Computed properties of PdFe2 (Fmmm)

PdFe2 was built from MnFe2 (Fmmm; itself made from Fe by substitution) by replacing Mn by Pd.

We optimised the atoms and lattice with plane-wave PBE in VASP, keeping the symmetry. For comparison we relaxed it with the machine-learned potential PET-OMat-S.

Computing times, on virtual CPUs of a shared server
Method | k-points | One run
PBE (VASP) | 16×16×16 | 2.3 min on 12 CPUs
r2SCAN (VASP) | 16×16×16 | 2.7 min on 8 CPUs
PET-OMat-S | n/a | under 1 s on 1 CPU
One run is the wall time to compute the 3-atom cell from scratch, at fixed geometry with those k-points, plus any analysis of its bands, orbitals and charges, which differs between methods.

The cell's proportions changed by 42% as it relaxed. The relaxed crystal lies within 0.1 Å of the higher symmetry I4/mmm. In a test of crystals so near a higher symmetry, about one in twenty had stopped over 1 meV per atom short of its minimum. The density of states is a broadened average over interpolated bands, and can be 20% or more from the value at the Fermi level itself. The Fermi velocity is from interpolated bands, which at times puts it 10 to 20% too low. Bulk PdFe2 was computed with parallel spins. At its relaxed geometry under PBE, one antiparallel start ends about 185 meV per magnetic atom higher, and no other order was tried.

data_PdFe2
_symmetry_space_group_name_H-M 'Fmmm'
_symmetry_Int_Tables_number 69
_cell_length_a 3.731
_cell_length_b 3.75
_cell_length_c 11.371
_cell_angle_alpha 90
_cell_angle_beta 90
_cell_angle_gamma 90
loop_
_atom_site_label
_atom_site_fract_x
_atom_site_fract_y
_atom_site_fract_z
Pd1 0 0 0
Fe1 0 0 0.3297

Property | Method and value
Formation energy (eV/atom) | PBE gives 0.021, PET-OMat-S gives 0.013
Spin moment per atom (μB) | PBE gives 1.94
Volume per atom (Å³) | PBE gives 13.26, PET-OMat-S gives 13.22
Bulk modulus (GPa) | PET-OMat-S gives 150
Density of states at E_F (states/eV per atom) | PBE gives 0.88
Mean Fermi velocity (10⁵ m/s) | PBE gives 3.3

It has no band gap in PBE, and the states at the Fermi level are mainly Fe d.

At 0 K, PET-OMat-S finds no imaginary vibration in a supercell of 48 atoms. In PBE it is unstable against its elements.